Relaxed structures: WHfS3Te

Hydrostatic pressure was applied to WHfS3Te. The atoms and the lattice relaxed at each pressure.

WHfS3Te (P3m1), at 0.5 GPa, relaxed in r2SCAN+D3(BJ) (VASP):
{"group": "P3m1", "cell": {"a": 3.478, "c": 12.316}, "sites": [["Hf", "1a", 0, 0, 0.6014], ["S", "1a", 0, 0, 0.2468], ["S", "1c", "2/3", "1/3", 0.018], ["S", "1c", "2/3", "1/3", 0.485], ["Te", "1b", "1/3", "2/3", 0.7662], ["W", "1b", "1/3", "2/3", 0.1327]]}

WHfS3Te (P3m1), at 0.5 GPa, relaxed in PBE+D3(BJ) (GPAW):
{"group": "P3m1", "cell": {"a": 3.435, "c": 12.126}, "sites": [["Hf", "1a", 0, 0, 0.6023], ["S", "1a", 0, 0, 0.2502], ["S", "1c", "2/3", "1/3", 0.0127], ["S", "1c", "2/3", "1/3", 0.48], ["Te", "1b", "1/3", "2/3", 0.7731], ["W", "1b", "1/3", "2/3", 0.1317]]}

WHfS3Te (P3m1), at 1 GPa, relaxed in r2SCAN+D3(BJ) (VASP):
{"group": "P3m1", "cell": {"a": 3.47, "c": 12.228}, "sites": [["Hf", "1a", 0, 0, 0.6012], ["S", "1a", 0, 0, 0.2478], ["S", "1c", "2/3", "1/3", 0.0171], ["S", "1c", "2/3", "1/3", 0.4837], ["Te", "1b", "1/3", "2/3", 0.7673], ["W", "1b", "1/3", "2/3", 0.1328]]}

WHfS3Te (P3m1), at 1 GPa, relaxed in PBE+D3(BJ) (GPAW):
{"group": "P3m1", "cell": {"a": 3.426, "c": 12.058}, "sites": [["Hf", "1a", 0, 0, 0.6021], ["S", "1a", 0, 0, 0.2512], ["S", "1c", "2/3", "1/3", 0.012], ["S", "1c", "2/3", "1/3", 0.4788], ["Te", "1b", "1/3", "2/3", 0.774], ["W", "1b", "1/3", "2/3", 0.1319]]}

WHfS3Te (P3m1), at 1.5 GPa, relaxed in r2SCAN+D3(BJ) (VASP):
{"group": "P3m1", "cell": {"a": 3.463, "c": 12.151}, "sites": [["Hf", "1a", 0, 0, 0.601], ["S", "1a", 0, 0, 0.2488], ["S", "1c", "2/3", "1/3", 0.0164], ["S", "1c", "2/3", "1/3", 0.4826], ["Te", "1b", "1/3", "2/3", 0.7683], ["W", "1b", "1/3", "2/3", 0.1329]]}

WHfS3Te (P3m1), at 1.5 GPa, relaxed in PBE+D3(BJ) (GPAW):
{"group": "P3m1", "cell": {"a": 3.417, "c": 12.001}, "sites": [["Hf", "1a", 0, 0, 0.6019], ["S", "1a", 0, 0, 0.2522], ["S", "1c", "2/3", "1/3", 0.0113], ["S", "1c", "2/3", "1/3", 0.4777], ["Te", "1b", "1/3", "2/3", 0.7748], ["W", "1b", "1/3", "2/3", 0.1321]]}

WHfS3Te (P3m1), at 2 GPa, relaxed in r2SCAN+D3(BJ) (VASP):
{"group": "P3m1", "cell": {"a": 3.456, "c": 12.085}, "sites": [["Hf", "1a", 0, 0, 0.6009], ["S", "1a", 0, 0, 0.2497], ["S", "1c", "2/3", "1/3", 0.0156], ["S", "1c", "2/3", "1/3", 0.4817], ["Te", "1b", "1/3", "2/3", 0.7692], ["W", "1b", "1/3", "2/3", 0.133]]}

WHfS3Te (P3m1), at 2 GPa, relaxed in PBE+D3(BJ) (GPAW):
{"group": "P3m1", "cell": {"a": 3.408, "c": 11.95}, "sites": [["Hf", "1a", 0, 0, 0.6017], ["S", "1a", 0, 0, 0.2531], ["S", "1c", "2/3", "1/3", 0.0107], ["S", "1c", "2/3", "1/3", 0.4767], ["Te", "1b", "1/3", "2/3", 0.7755], ["W", "1b", "1/3", "2/3", 0.1322]]}
